Relaxed structures: Mg4SnSe2Te3

Biaxial strain was applied to Mg4SnSe2Te3 in the (0001) plane. Positive strain is tensile. The atoms and the rest of the lattice relaxed, so that the only stress is the imposed one.

Mg4SnSe2Te3 (R3m), relaxed in BEEF-vdW (VASP):
{"group": "R3m", "cell": {"a": 4.172, "c": 51.865}, "sites": [["Mg", "3a", 0, 0, 0.1939], ["Mg", "3a", 0, 0, 0.4084], ["Mg", "3a", 0, 0, 0.5948], ["Mg", "3a", 0, 0, 0.8012], ["Se", "3a", 0, 0, 0.1048], ["Se", "3a", 0, 0, 0.4976], ["Sn", "3a", 0, 0, 0.0016], ["Te", "3a", 0, 0, 0.2946], ["Te", "3a", 0, 0, 0.7085], ["Te", "3a", 0, 0, 0.8945]]}

Mg4SnSe2Te3 (R3m), relaxed in r2SCAN+rVV10 (our DFT code):
{"group": "R3m", "cell": {"a": 4.111, "c": 51.073}, "sites": [["Mg", "3a", 0, 0, 0.1989], ["Mg", "3a", 0, 0, 0.4049], ["Mg", "3a", 0, 0, 0.5918], ["Mg", "3a", 0, 0, 0.8061], ["Se", "3a", 0, 0, 0.5024], ["Se", "3a", 0, 0, 0.8953], ["Sn", "3a", 0, 0, 0.9984], ["Te", "3a", 0, 0, 0.1054], ["Te", "3a", 0, 0, 0.292], ["Te", "3a", 0, 0, 0.7049]]}

Mg4SnSe2Te3 (R3m), relaxed in HISS+SOC (our DFT code):
{"group": "R3m", "cell": {"a": 4.118, "c": 51.106}, "sites": [["Mg", "3a", 0, 0, 0.1939], ["Mg", "3a", 0, 0, 0.4082], ["Mg", "3a", 0, 0, 0.5951], ["Mg", "3a", 0, 0, 0.8011], ["Se", "3a", 0, 0, 0.1046], ["Se", "3a", 0, 0, 0.4976], ["Sn", "3a", 0, 0, 0.0016], ["Te", "3a", 0, 0, 0.2953], ["Te", "3a", 0, 0, 0.7079], ["Te", "3a", 0, 0, 0.8947]]}

Mg4SnSe2Te3 (R3m), -2% biaxial strain in the (0001) plane, relaxed in r2SCAN (our DFT code):
{"group": "R3m", "cell": {"a": 4.046, "c": 51.983}, "sites": [["Mg", "3a", 0, 0, 0.1939], ["Mg", "3a", 0, 0, 0.4085], ["Mg", "3a", 0, 0, 0.5948], ["Mg", "3a", 0, 0, 0.8012], ["Se", "3a", 0, 0, 0.1048], ["Se", "3a", 0, 0, 0.4976], ["Sn", "3a", 0, 0, 0.0016], ["Te", "3a", 0, 0, 0.2949], ["Te", "3a", 0, 0, 0.7082], ["Te", "3a", 0, 0, 0.8945]]}

Mg4SnSe2Te3 (R3m), -2% biaxial strain in the (0001) plane, relaxed in PBEsol (our DFT code):
{"group": "R3m", "cell": {"a": 4.018, "c": 51.635}, "sites": [["Mg", "3a", 0, 0, 0.1988], ["Mg", "3a", 0, 0, 0.4051], ["Mg", "3a", 0, 0, 0.5915], ["Mg", "3a", 0, 0, 0.8062], ["Se", "3a", 0, 0, 0.5024], ["Se", "3a", 0, 0, 0.8953], ["Sn", "3a", 0, 0, 0.9984], ["Te", "3a", 0, 0, 0.1054], ["Te", "3a", 0, 0, 0.292], ["Te", "3a", 0, 0, 0.7048]]}

Mg4SnSe2Te3 (R3m), -2% biaxial strain in the (0001) plane, relaxed in r2SCAN+rVV10 (our DFT code):
{"group": "R3m", "cell": {"a": 4.028, "c": 51.801}, "sites": [["Mg", "3a", 0, 0, 0.1988], ["Mg", "3a", 0, 0, 0.4052], ["Mg", "3a", 0, 0, 0.5915], ["Mg", "3a", 0, 0, 0.8062], ["Se", "3a", 0, 0, 0.5024], ["Se", "3a", 0, 0, 0.8952], ["Sn", "3a", 0, 0, 0.9984], ["Te", "3a", 0, 0, 0.1055], ["Te", "3a", 0, 0, 0.2918], ["Te", "3a", 0, 0, 0.705]]}

Mg4SnSe2Te3 (R3m), -2% biaxial strain in the (0001) plane, relaxed in HISS+SOC (our DFT code):
{"group": "R3m", "cell": {"a": 4.035, "c": 51.827}, "sites": [["Mg", "3a", 0, 0, 0.1938], ["Mg", "3a", 0, 0, 0.4085], ["Mg", "3a", 0, 0, 0.5949], ["Mg", "3a", 0, 0, 0.8012], ["Se", "3a", 0, 0, 0.1048], ["Se", "3a", 0, 0, 0.4976], ["Sn", "3a", 0, 0, 0.0016], ["Te", "3a", 0, 0, 0.2951], ["Te", "3a", 0, 0, 0.7081], ["Te", "3a", 0, 0, 0.8945]]}

Mg4SnSe2Te3 (R3m), -1% biaxial strain in the (0001) plane, relaxed in r2SCAN (our DFT code):
{"group": "R3m", "cell": {"a": 4.087, "c": 51.626}, "sites": [["Mg", "3a", 0, 0, 0.1939], ["Mg", "3a", 0, 0, 0.4084], ["Mg", "3a", 0, 0, 0.5949], ["Mg", "3a", 0, 0, 0.8012], ["Se", "3a", 0, 0, 0.1047], ["Se", "3a", 0, 0, 0.4976], ["Sn", "3a", 0, 0, 0.0016], ["Te", "3a", 0, 0, 0.295], ["Te", "3a", 0, 0, 0.7081], ["Te", "3a", 0, 0, 0.8946]]}

Mg4SnSe2Te3 (R3m), -1% biaxial strain in the (0001) plane, relaxed in PBEsol (our DFT code):
{"group": "R3m", "cell": {"a": 4.059, "c": 51.236}, "sites": [["Mg", "3a", 0, 0, 0.1939], ["Mg", "3a", 0, 0, 0.4083], ["Mg", "3a", 0, 0, 0.595], ["Mg", "3a", 0, 0, 0.8011], ["Se", "3a", 0, 0, 0.1046], ["Se", "3a", 0, 0, 0.4975], ["Sn", "3a", 0, 0, 0.0016], ["Te", "3a", 0, 0, 0.2953], ["Te", "3a", 0, 0, 0.7079], ["Te", "3a", 0, 0, 0.8946]]}

Mg4SnSe2Te3 (R3m), -1% biaxial strain in the (0001) plane, relaxed in r2SCAN+rVV10 (our DFT code):
{"group": "R3m", "cell": {"a": 4.07, "c": 51.435}, "sites": [["Mg", "3a", 0, 0, 0.1988], ["Mg", "3a", 0, 0, 0.4051], ["Mg", "3a", 0, 0, 0.5916], ["Mg", "3a", 0, 0, 0.8061], ["Se", "3a", 0, 0, 0.5024], ["Se", "3a", 0, 0, 0.8953], ["Sn", "3a", 0, 0, 0.9984], ["Te", "3a", 0, 0, 0.1054], ["Te", "3a", 0, 0, 0.2919], ["Te", "3a", 0, 0, 0.7049]]}

Mg4SnSe2Te3 (R3m), -1% biaxial strain in the (0001) plane, relaxed in HISS+SOC (our DFT code):
{"group": "R3m", "cell": {"a": 4.076, "c": 51.465}, "sites": [["Mg", "3a", 0, 0, 0.1939], ["Mg", "3a", 0, 0, 0.4083], ["Mg", "3a", 0, 0, 0.595], ["Mg", "3a", 0, 0, 0.8011], ["Se", "3a", 0, 0, 0.1047], ["Se", "3a", 0, 0, 0.4976], ["Sn", "3a", 0, 0, 0.0016], ["Te", "3a", 0, 0, 0.2952], ["Te", "3a", 0, 0, 0.708], ["Te", "3a", 0, 0, 0.8946]]}

Mg4SnSe2Te3 (R3m), +1% biaxial strain in the (0001) plane, relaxed in r2SCAN (our DFT code):
{"group": "R3m", "cell": {"a": 4.17, "c": 50.92}, "sites": [["Mg", "3a", 0, 0, 0.1989], ["Mg", "3a", 0, 0, 0.4048], ["Mg", "3a", 0, 0, 0.5919], ["Mg", "3a", 0, 0, 0.806], ["Se", "3a", 0, 0, 0.5024], ["Se", "3a", 0, 0, 0.8954], ["Sn", "3a", 0, 0, 0.9984], ["Te", "3a", 0, 0, 0.1053], ["Te", "3a", 0, 0, 0.292], ["Te", "3a", 0, 0, 0.7048]]}

Mg4SnSe2Te3 (R3m), +1% biaxial strain in the (0001) plane, relaxed in PBEsol (our DFT code):
{"group": "R3m", "cell": {"a": 4.141, "c": 50.44}, "sites": [["Mg", "3a", 0, 0, 0.1939], ["Mg", "3a", 0, 0, 0.4081], ["Mg", "3a", 0, 0, 0.5953], ["Mg", "3a", 0, 0, 0.801], ["Se", "3a", 0, 0, 0.1045], ["Se", "3a", 0, 0, 0.4975], ["Sn", "3a", 0, 0, 0.0016], ["Te", "3a", 0, 0, 0.2955], ["Te", "3a", 0, 0, 0.7078], ["Te", "3a", 0, 0, 0.8948]]}

Mg4SnSe2Te3 (R3m), +1% biaxial strain in the (0001) plane, relaxed in r2SCAN+rVV10 (our DFT code):
{"group": "R3m", "cell": {"a": 4.152, "c": 50.71}, "sites": [["Mg", "3a", 0, 0, 0.194], ["Mg", "3a", 0, 0, 0.4081], ["Mg", "3a", 0, 0, 0.5952], ["Mg", "3a", 0, 0, 0.8011], ["Se", "3a", 0, 0, 0.1046], ["Se", "3a", 0, 0, 0.4976], ["Sn", "3a", 0, 0, 0.0016], ["Te", "3a", 0, 0, 0.2952], ["Te", "3a", 0, 0, 0.7079], ["Te", "3a", 0, 0, 0.8947]]}

Mg4SnSe2Te3 (R3m), +1% biaxial strain in the (0001) plane, relaxed in HISS+SOC (our DFT code):
{"group": "R3m", "cell": {"a": 4.159, "c": 50.748}, "sites": [["Mg", "3a", 0, 0, 0.1989], ["Mg", "3a", 0, 0, 0.4048], ["Mg", "3a", 0, 0, 0.5919], ["Mg", "3a", 0, 0, 0.806], ["Se", "3a", 0, 0, 0.5024], ["Se", "3a", 0, 0, 0.8954], ["Sn", "3a", 0, 0, 0.9984], ["Te", "3a", 0, 0, 0.1053], ["Te", "3a", 0, 0, 0.2922], ["Te", "3a", 0, 0, 0.7046]]}

Mg4SnSe2Te3 (R3m), +2% biaxial strain in the (0001) plane, relaxed in r2SCAN (our DFT code):
{"group": "R3m", "cell": {"a": 4.211, "c": 50.57}, "sites": [["Mg", "3a", 0, 0, 0.1941], ["Mg", "3a", 0, 0, 0.4079], ["Mg", "3a", 0, 0, 0.5953], ["Mg", "3a", 0, 0, 0.801], ["Se", "3a", 0, 0, 0.1045], ["Se", "3a", 0, 0, 0.4975], ["Sn", "3a", 0, 0, 0.0016], ["Te", "3a", 0, 0, 0.2953], ["Te", "3a", 0, 0, 0.7079], ["Te", "3a", 0, 0, 0.8948]]}

Mg4SnSe2Te3 (R3m), +2% biaxial strain in the (0001) plane, relaxed in PBEsol (our DFT code):
{"group": "R3m", "cell": {"a": 4.182, "c": 50.042}, "sites": [["Mg", "3a", 0, 0, 0.199], ["Mg", "3a", 0, 0, 0.4046], ["Mg", "3a", 0, 0, 0.592], ["Mg", "3a", 0, 0, 0.806], ["Se", "3a", 0, 0, 0.5025], ["Se", "3a", 0, 0, 0.8956], ["Sn", "3a", 0, 0, 0.9984], ["Te", "3a", 0, 0, 0.1051], ["Te", "3a", 0, 0, 0.2923], ["Te", "3a", 0, 0, 0.7045]]}

Mg4SnSe2Te3 (R3m), +2% biaxial strain in the (0001) plane, relaxed in BEEF-vdW (VASP):
{"group": "R3m", "cell": {"a": 4.255, "c": 51.174}, "sites": [["Mg", "3a", 0, 0, 0.1988], ["Mg", "3a", 0, 0, 0.405], ["Mg", "3a", 0, 0, 0.5919], ["Mg", "3a", 0, 0, 0.806], ["Se", "3a", 0, 0, 0.5024], ["Se", "3a", 0, 0, 0.8953], ["Sn", "3a", 0, 0, 0.9985], ["Te", "3a", 0, 0, 0.1053], ["Te", "3a", 0, 0, 0.2917], ["Te", "3a", 0, 0, 0.7052]]}

Mg4SnSe2Te3 (R3m), +2% biaxial strain in the (0001) plane, relaxed in r2SCAN+rVV10 (our DFT code):
{"group": "R3m", "cell": {"a": 4.193, "c": 50.35}, "sites": [["Mg", "3a", 0, 0, 0.199], ["Mg", "3a", 0, 0, 0.4047], ["Mg", "3a", 0, 0, 0.592], ["Mg", "3a", 0, 0, 0.806], ["Se", "3a", 0, 0, 0.5025], ["Se", "3a", 0, 0, 0.8955], ["Sn", "3a", 0, 0, 0.9984], ["Te", "3a", 0, 0, 0.1052], ["Te", "3a", 0, 0, 0.2921], ["Te", "3a", 0, 0, 0.7047]]}

Mg4SnSe2Te3 (R3m), +2% biaxial strain in the (0001) plane, relaxed in HISS+SOC (our DFT code):
{"group": "R3m", "cell": {"a": 4.2, "c": 50.391}, "sites": [["Mg", "3a", 0, 0, 0.194], ["Mg", "3a", 0, 0, 0.4079], ["Mg", "3a", 0, 0, 0.5953], ["Mg", "3a", 0, 0, 0.801], ["Se", "3a", 0, 0, 0.1045], ["Se", "3a", 0, 0, 0.4975], ["Sn", "3a", 0, 0, 0.0016], ["Te", "3a", 0, 0, 0.2955], ["Te", "3a", 0, 0, 0.7078], ["Te", "3a", 0, 0, 0.8948]]}

Mg4SnSe2Te3 (R3m), +2% biaxial strain in the (0001) plane, other dimensions held, relaxed in r2SCAN (our DFT code):
{"group": "R3m", "cell": {"a": 4.211, "c": 51.27}, "sites": [["Mg", "3a", 0, 0, 0.1941], ["Mg", "3a", 0, 0, 0.4079], ["Mg", "3a", 0, 0, 0.5953], ["Mg", "3a", 0, 0, 0.801], ["Se", "3a", 0, 0, 0.1045], ["Se", "3a", 0, 0, 0.4976], ["Sn", "3a", 0, 0, 0.0016], ["Te", "3a", 0, 0, 0.2953], ["Te", "3a", 0, 0, 0.7079], ["Te", "3a", 0, 0, 0.8948]]}

Mg4SnSe2Te3 (R3m), +2% biaxial strain in the (0001) plane, other dimensions held, relaxed in PBEsol (our DFT code):
{"group": "R3m", "cell": {"a": 4.182, "c": 50.837}, "sites": [["Mg", "3a", 0, 0, 0.199], ["Mg", "3a", 0, 0, 0.4046], ["Mg", "3a", 0, 0, 0.5921], ["Mg", "3a", 0, 0, 0.806], ["Se", "3a", 0, 0, 0.5025], ["Se", "3a", 0, 0, 0.8956], ["Sn", "3a", 0, 0, 0.9984], ["Te", "3a", 0, 0, 0.1051], ["Te", "3a", 0, 0, 0.2924], ["Te", "3a", 0, 0, 0.7044]]}

Mg4SnSe2Te3 (R3m), +2% biaxial strain in the (0001) plane, other dimensions held, relaxed in r2SCAN+rVV10 (our DFT code):
{"group": "R3m", "cell": {"a": 4.193, "c": 51.07}, "sites": [["Mg", "3a", 0, 0, 0.199], ["Mg", "3a", 0, 0, 0.4047], ["Mg", "3a", 0, 0, 0.5921], ["Mg", "3a", 0, 0, 0.8059], ["Se", "3a", 0, 0, 0.5024], ["Se", "3a", 0, 0, 0.8955], ["Sn", "3a", 0, 0, 0.9984], ["Te", "3a", 0, 0, 0.1052], ["Te", "3a", 0, 0, 0.2922], ["Te", "3a", 0, 0, 0.7047]]}

Mg4SnSe2Te3 (R3m), +2% biaxial strain in the (0001) plane, other dimensions held, relaxed in HISS+SOC (our DFT code):
{"group": "R3m", "cell": {"a": 4.2, "c": 51.103}, "sites": [["Mg", "3a", 0, 0, 0.1941], ["Mg", "3a", 0, 0, 0.4079], ["Mg", "3a", 0, 0, 0.5953], ["Mg", "3a", 0, 0, 0.801], ["Se", "3a", 0, 0, 0.1045], ["Se", "3a", 0, 0, 0.4976], ["Sn", "3a", 0, 0, 0.0016], ["Te", "3a", 0, 0, 0.2954], ["Te", "3a", 0, 0, 0.7077], ["Te", "3a", 0, 0, 0.8948]]}
